Relaxed structures: Sc3Ru3Ge2Si

One point defect at a time was put into Sc3Ru3Ge2Si: Ru vacancy; Si-on-Ru antisite; Sc-on-Ru antisite. The perfect cell has 27 atoms. Its lattice was held, and the atoms relaxed.

A neutral Ru vacancy in Sc3Ru3Ge2Si (P-62m), 27-atom cell, relaxed in r2SCAN:
26
Lattice="-3.4782 -6.0245 -3.383 -3.4782 6.0245 -3.383 6.9565 0 -3.383" pbc="T T T"
Ru -0.877 -1.508 -8.449
Ru 1.744 0.006 -8.449
Sc -2.756 0.005 -6.774
Si -0.045 0.078 -6.842
Sc 1.374 2.389 -6.774
Si 3.433 -5.946 -6.679
Sc 1.373 -2.377 -6.743
Ge -0.065 -4.004 -5.052
Ge -3.486 -2.055 -5.098
Ge 3.5 -1.946 -5.052
Ru -0.87 -1.496 -5.104
Ru 1.731 0.005 -5.104
Ge -3.461 2.007 -5.07
Ge 3.523 1.992 -5.098
Ge -0.008 4 -5.07
Ru -0.848 1.468 -5.042
Sc -2.127 -3.623 -3.353
Sc 1.408 -2.439 -3.406
Sc -2.726 -0.022 -3.403
Si 0.026 -0.045 -3.397
Sc 4.201 0.03 -3.353
Sc 1.382 2.35 -3.403
Sc -2.129 3.688 -3.386
Ru -0.835 -1.496 -1.669
Ru 1.713 -0.025 -1.669
Ru -0.835 1.446 -1.732

A neutral Ru vacancy in Sc3Ru3Ge2Si (P-62m), 27-atom cell, relaxed in PBEsol:
26
Lattice="-3.4529 -5.9806 -3.3646 -3.4529 5.9806 -3.3646 6.9058 0 -3.3646" pbc="T T T"
Si -0.056 0.097 -6.824
Sc 1.364 -2.363 -6.712
Sc -2.748 0.006 -6.735
Sc 1.369 2.382 -6.735
Si 3.397 -5.883 -6.621
Ge -3.455 -2.041 -5.069
Ru -0.862 -1.489 -5.092
Ru 1.721 0.002 -5.092
Ge 3.495 1.972 -5.069
Ge -0.063 -3.976 -5.029
Ge 3.475 -1.934 -5.029
Ru -5.161 0 -5.038
Ru -0.844 1.462 -5.013
Ge -3.435 1.995 -5.038
Ge -0.011 3.972 -5.038
Ru 2.581 4.469 -5.038
Sc 1.405 -2.433 -3.387
Si 0.031 -0.053 -3.38
Sc -2.706 -0.022 -3.386
Sc 1.372 2.332 -3.386
Sc -2.112 3.659 -3.363
Sc -2.099 -3.589 -3.334
Sc 4.158 0.024 -3.334
Ru -0.831 1.44 -1.724
Ru -0.831 -1.486 -1.646
Ru 1.702 -0.024 -1.646

A neutral Si-on-Ru antisite in Sc3Ru3Ge2Si (P-62m), 27-atom cell, relaxed in r2SCAN:
27
Lattice="-3.4782 -6.0245 -3.383 -3.4782 6.0245 -3.383 6.9565 0 -3.383" pbc="T T T"
Ru -0.883 -1.373 -8.457
Ru 1.631 0.078 -8.457
Si -0.75 1.299 -8.412
Sc 1.431 -2.479 -6.751
Sc -2.756 0.026 -6.754
Sc 1.356 2.4 -6.754
Si 0.063 -0.109 -6.636
Ge -0.123 -4.002 -5.051
Ge -3.503 -1.989 -5.106
Ge 3.527 -1.895 -5.051
Ru -0.852 1.475 -5.052
Ge -3.509 2.024 -5.072
Ge 3.474 2.039 -5.106
Ge 0.002 4.051 -5.072
Ru -0.879 -1.508 -5.022
Ru 1.746 0.007 -5.022
Sc -2.162 -3.606 -3.373
Sc 1.415 -2.451 -3.385
Sc -2.772 0.022 -3.405
Si 0.013 -0.023 -3.392
Sc 4.204 0.069 -3.373
Sc 1.367 2.412 -3.405
Sc -2.085 3.612 -3.398
Ru -0.86 -1.495 -1.744
Ru 1.725 -0.003 -1.744
Ru -0.856 1.483 -1.744
Si 0.035 -0.061 -0.12

A neutral Si-on-Ru antisite in Sc3Ru3Ge2Si (P-62m), 27-atom cell, relaxed in PBEsol:
27
Lattice="-3.4529 -5.9806 -3.3646 -3.4529 5.9806 -3.3646 6.9058 0 -3.3646" pbc="T T T"
Ru -0.878 -1.379 -8.412
Ru 1.633 0.071 -8.412
Si -0.771 1.336 -8.368
Sc 1.417 -2.455 -6.719
Sc -2.741 0.021 -6.717
Sc 1.353 2.385 -6.717
Si 0.06 -0.103 -6.61
Ge -3.476 -1.981 -5.081
Ge 3.454 2.02 -5.081
Ge -0.114 -3.975 -5.023
Ge 3.5 -1.888 -5.023
Ru -0.875 -1.504 -4.997
Ru 1.741 0.006 -4.997
Ru -0.85 1.472 -5.028
Ge -3.478 2.006 -5.043
Ge 0.001 4.015 -5.043
Sc -2.137 -3.578 -3.354
Sc 1.403 -2.431 -3.363
Sc -2.759 0.016 -3.388
Si 0.011 -0.019 -3.374
Sc 4.167 0.061 -3.354
Sc 1.366 2.397 -3.388
Sc -2.07 3.586 -3.379
Ru -0.856 -1.493 -1.732
Ru 1.721 -0.005 -1.732
Ru -0.853 1.478 -1.729
Si 0.033 -0.058 -0.109

A neutral Sc-on-Ru antisite in Sc3Ru3Ge2Si (P-62m), 27-atom cell, relaxed in r2SCAN:
27
Lattice="-3.4782 -6.0245 -3.383 -3.4782 6.0245 -3.383 6.9565 0 -3.383" pbc="T T T"
Ru -0.879 -1.439 -8.443
Ru 1.686 0.042 -8.443
Sc 1.349 -2.337 -6.812
Sc -2.808 -0.053 -6.729
Si 0.026 -0.045 -6.658
Sc 1.45 2.406 -6.729
Sc 2.594 -4.493 -5.076
Ge -0.028 -4.021 -5.091
Ge -3.497 -2.034 -5.065
Ge 3.496 -1.986 -5.091
Ru -0.857 1.484 -5.088
Ge -3.473 2.001 -5.072
Ge 3.51 2.011 -5.065
Ge 0.004 4.008 -5.072
Ru -0.884 -1.502 -5.028
Ru 1.742 0.015 -5.028
Si -3.424 5.931 -3.468
Sc -2.065 -3.638 -3.418
Sc -2.765 0.025 -3.387
Si -0.027 0.047 -3.395
Sc 4.183 -0.031 -3.418
Sc 1.361 2.407 -3.387
Sc -2.07 3.586 -3.389
Sc 1.342 -2.325 -3.342
Ru -0.845 -1.504 -1.753
Ru 1.725 -0.02 -1.753
Ru -0.846 1.465 -1.663

A neutral Sc-on-Ru antisite in Sc3Ru3Ge2Si (P-62m), 27-atom cell, relaxed in PBEsol:
27
Lattice="-3.4529 -5.9806 -3.3646 -3.4529 5.9806 -3.3646 6.9058 0 -3.3646" pbc="T T T"
Ru -0.871 -1.446 -8.398
Ru 1.688 0.031 -8.398
Sc 1.345 -2.329 -6.77
Sc -2.787 -0.049 -6.695
Sc 1.436 2.389 -6.695
Si 0.027 -0.047 -6.632
Ge -0.037 -3.989 -5.06
Ge 3.473 -1.962 -5.06
Ru -0.856 1.482 -5.063
Sc 2.568 -4.447 -5.045
Ge -3.471 -2.021 -5.044
Ru -0.885 -1.497 -5.003
Ru 1.738 0.018 -5.003
Ge -3.448 1.987 -5.041
Ge 3.486 1.995 -5.044
Ge 0.003 3.979 -5.041
Sc -2.054 -3.607 -3.393
Sc -2.747 0.022 -3.372
Si -0.026 0.044 -3.378
Sc 4.151 -0.025 -3.393
Sc 1.354 2.39 -3.372
Sc -2.057 3.563 -3.372
Si -3.402 5.892 -3.439
Sc 1.337 -2.316 -3.326
Ru -0.842 -1.499 -1.74
Ru 1.719 -0.02 -1.74
Ru -0.843 1.461 -1.654
